Relaxed structures: TiO2

In TiO2, every Ti atom was replaced by Zr, Sn or Hf. Each began in the structure of TiO2, and the atoms and the lattice relaxed within its symmetry.

HfO2 (I41/amd), held on the lattice of TiO2, relaxed in PBE (VASP):
{"group": "I4_1/amd", "origin": 2, "cell": {"a": 3.803, "c": 9.712}, "sites": [["Hf", "4b", 0, 0.25, 0.375], ["O", "8e", 0, 0.25, 0.1649]]}
